Monoclinic Y6P5Bi from first principles

Y6P5Bi was built from Y6As5Bi (C2/m) by replacing As by P.

r2SCAN: meta-GGA DFT (VASP), gave the structure
PBEsol: plane-wave DFT (VASP), relaxed for itself
PET-OMAD-S: machine-learned potential, relaxed for itself

Computing times, on virtual CPUs of a shared Intel Xeon server
Method | k-points | One run
r2SCAN (VASP) | 5×5×5 | not given
r2SCAN (GPAW) | 5×5×5 | 7.1 min on 8 CPUs
PBEsol (VASP) | 5×5×5 | not given
LAK (VASP) | 5×5×5 | not given
HSE06 (VASP) | 6×6×6 | not given
PET-OMAD-S | n/a | under 1 s on 1 CPU
One run is the wall time to compute the 12-atom cell from scratch, at fixed geometry with those k-points, plus any analysis of its bands, orbitals and charges, which differs between methods. HSE06 (VASP) takes its exact exchange from every second k-point along each axis.

The formation energy's elemental references include orthorhombic P. The density of states is a broadened average over interpolated bands, and can be 20% or more from the value at the Fermi level itself. The k-mesh alone can make changes of about 3% in the density of states, so its trend here is hardly resolved.

Method | Formation energy (eV/atom) | Volume per atom (Å³) | Bulk modulus (GPa) | Density of states within 0.4 eV of E_F (states/eV per atom)
r2SCAN | −1.716 | 24.26 | n/a | 0.11
PBEsol | −1.514 | 23.26 | n/a | 0.17
PET-OMAD-S | −1.525 | 23.32 | 82 | n/a

It has no band gap in r2SCAN, and the states at the Fermi level are mainly Y d and P p. It has none in HSE06 either.

At 0 K, PET-OMAD-S finds no imaginary vibration in a supercell of 24 atoms.

The crystal is monoclinic (C2/m). Its primitive cell in POSCAR format:
Y6P5Bi
1.0
3.55 -6.1409 -0.0001
3.55 6.1409 -0.0001
-2.3683 0 6.6758
P Y Bi
5 6 1
Direct
0.5 0.5 0.5
0.6667 0.3333 0
0.3333 0.6667 0
0.8364 0.1636 0.5
0.1636 0.8364 0.5
0.2641 0.2641 0.7415
0.7359 0.7359 0.2585
0.9138 0.563 0.7421
0.0862 0.437 0.2579
0.437 0.0862 0.2579
0.563 0.9138 0.7421
0 0 0